Computed properties of Sr2Co3O5 (Cmmm)

This crystal was modelled from Sr2Cu3O5 (Cmmm) by replacing Cu by Co.

VASP relaxed the cell in r2SCAN, with PBE PAW potentials (O, Co, Sr_sv), a 520 eV cutoff, Gaussian smearing of 0.1 eV. A copy was also relaxed with PBEsol (VASP) and the machine-learned potential PET-OMat-S.

Computing times, on virtual CPUs of a shared Intel Xeon server
Method | k-points | One run
r2SCAN (VASP) | 9×8×8 | not given
PBEsol (VASP) | 9×8×8 | not given
PET-OMat-S | n/a | under 1 s on 1 CPU
PBEsol+DMFT (w2dynamics) | 10×10×10 | 17 min on 8 CPUs
One run is the wall time to compute the 10-atom cell from scratch, at fixed geometry with those k-points, plus any analysis of its bands, orbitals and charges, which differs between methods. DMFT's k-points and times are for primitive cells, which can have fewer atoms, and one run covers its bands and all the iterations of its loop.

r2SCAN tends to overstate a metal's moments. r2SCAN often misses the gap of magnetic compounds like this one. The density of states is a broadened average over interpolated bands, and can be 20% or more from the value at the Fermi level itself. The spins were started parallel, and another order may lie lower.

The crystal is orthorhombic, Cmmm (No. 65), with a = 3.849 Å, b = 19.460 Å, c = 3.523 Å. Its sites are O 2d (0, 0, 1/2), 4j (0, 0.2040, 1/2), 4j (0, 0.3970, 1/2); Co 2c (0, 1/2, 1/2), 4j (0, 0.3014, 1/2); Sr 4i (0, 0.1021, 0).

Property | Method and value
Formation energy (eV/atom) | r2SCAN gives −1.847
Spin moment per atom (μB) | r2SCAN gives 0.65, PBEsol gives 0.42
Volume per atom (Å³) | r2SCAN gives 13.19, PET-OMat-S gives 14.04
Bulk modulus (GPa) | PET-OMat-S gives 93
Density of states at E_F (states/eV per atom) | r2SCAN gives 0.30, PBEsol gives 0.74

It has no band gap in r2SCAN, and the states at the Fermi level are mainly Co d. Local-orbital LDA in the program SIESTA disagrees on the density of states at E_F, giving 0.93 states/eV per atom. Dynamical mean-field theory (PBEsol+DMFT in w2dynamics; U = 8.1 eV and J = 0.88 eV on Co d; a static U of 8 eV on O p) describes the paramagnet at 600 K. Such results depend on U and J, and a gap is typically 0.6 eV off. The paramagnet is an insulator, whose gap is set by a wide band with few states. It has a gap of about 1.6 eV and unscreened d moments of up to 2.8 μB.

At 0 K, PET-OMat-S finds no imaginary vibration in a supercell of 40 atoms.